Relaxed structures: CdS

In CdS, every Cd atom was replaced by Zn or Hg. Each began in the structure of CdS, and the atoms and the lattice relaxed within its symmetry.

CdS (R3m), relaxed in r2SCAN (our DFT code):
{"group": "R3m", "cell": {"a": 4.161, "c": 30.478}, "sites": [["Cd", "3a", 0, 0, 0.2221], ["Cd", "3a", 0, 0, 0.4444], ["Cd", "3a", 0, 0, 0], ["S", "3a", 0, 0, 0.0836], ["S", "3a", 0, 0, 0.3057], ["S", "3a", 0, 0, 0.528]]}

CdS (R3m), relaxed in SOGGA (VASP):
{"group": "R3m", "cell": {"a": 4.114, "c": 30.146}, "sites": [["Cd", "3a", 0, 0, 0.2221], ["Cd", "3a", 0, 0, 0.4444], ["Cd", "3a", 0, 0, 0], ["S", "3a", 0, 0, 0.0836], ["S", "3a", 0, 0, 0.3057], ["S", "3a", 0, 0, 0.528]]}

ZnS (R3m), relaxed in SOGGA (VASP):
{"group": "R3m", "cell": {"a": 3.772, "c": 27.81}, "sites": [["S", "3a", 0, 0, 0.4721], ["S", "3a", 0, 0, 0.6945], ["S", "3a", 0, 0, 0.9167], ["Zn", "3a", 0, 0, 0.5554], ["Zn", "3a", 0, 0, 0.7776], ["Zn", "3a", 0, 0, 0]]}

ZnS (R3m), relaxed in HSE06 (VASP):
{"group": "R3m", "cell": {"a": 3.83, "c": 28.202}, "sites": [["S", "3a", 0, 0, 0.0834], ["S", "3a", 0, 0, 0.3055], ["S", "3a", 0, 0, 0.5279], ["Zn", "3a", 0, 0, 0], ["Zn", "3a", 0, 0, 0.2223], ["Zn", "3a", 0, 0, 0.4446]]}

HgS (R3m), relaxed in SOGGA (VASP):
{"group": "R3m", "cell": {"a": 4.148, "c": 30.428}, "sites": [["Hg", "3a", 0, 0, 0.2222], ["Hg", "3a", 0, 0, 0.4444], ["Hg", "3a", 0, 0, 0.9999], ["S", "3a", 0, 0, 0.0836], ["S", "3a", 0, 0, 0.3057], ["S", "3a", 0, 0, 0.528]]}

HgS (R3m), relaxed in HSE06 (VASP):
{"group": "R3m", "cell": {"a": 4.196, "c": 30.796}, "sites": [["Hg", "3a", 0, 0, 0.2221], ["Hg", "3a", 0, 0, 0.4444], ["Hg", "3a", 0, 0, 0.9999], ["S", "3a", 0, 0, 0.0836], ["S", "3a", 0, 0, 0.3057], ["S", "3a", 0, 0, 0.528]]}

HgS (R3m), held on the lattice of CdS, relaxed in r2SCAN (our DFT code):
{"group": "R3m", "cell": {"a": 4.161, "c": 30.48}, "sites": [["Hg", "3a", 0, 0, 0.0001], ["Hg", "3a", 0, 0, 0.5556], ["Hg", "3a", 0, 0, 0.7779], ["S", "3a", 0, 0, 0.4719], ["S", "3a", 0, 0, 0.6943], ["S", "3a", 0, 0, 0.9164]]}

HgS (R3m), held on the lattice of CdS, relaxed in PBEsol (our DFT code):
{"group": "R3m", "cell": {"a": 4.122, "c": 30.218}, "sites": [["Hg", "3a", 0, 0, 0.2221], ["Hg", "3a", 0, 0, 0.4444], ["Hg", "3a", 0, 0, 0.9999], ["S", "3a", 0, 0, 0.0836], ["S", "3a", 0, 0, 0.3057], ["S", "3a", 0, 0, 0.528]]}

HgS (R3m), held on the lattice of CdS, relaxed in SOGGA (VASP):
{"group": "R3m", "cell": {"a": 4.114, "c": 30.145}, "sites": [["Hg", "3a", 0, 0, 0.2221], ["Hg", "3a", 0, 0, 0.4444], ["Hg", "3a", 0, 0, 0.9999], ["S", "3a", 0, 0, 0.0836], ["S", "3a", 0, 0, 0.3057], ["S", "3a", 0, 0, 0.528]]}

HgS (R3m), held on the lattice of CdS, relaxed in HSE06 (VASP):
{"group": "R3m", "cell": {"a": 4.17, "c": 30.551}, "sites": [["Hg", "3a", 0, 0, 0.2221], ["Hg", "3a", 0, 0, 0.4443], ["Hg", "3a", 0, 0, 0.9998], ["S", "3a", 0, 0, 0.0836], ["S", "3a", 0, 0, 0.3058], ["S", "3a", 0, 0, 0.5281]]}
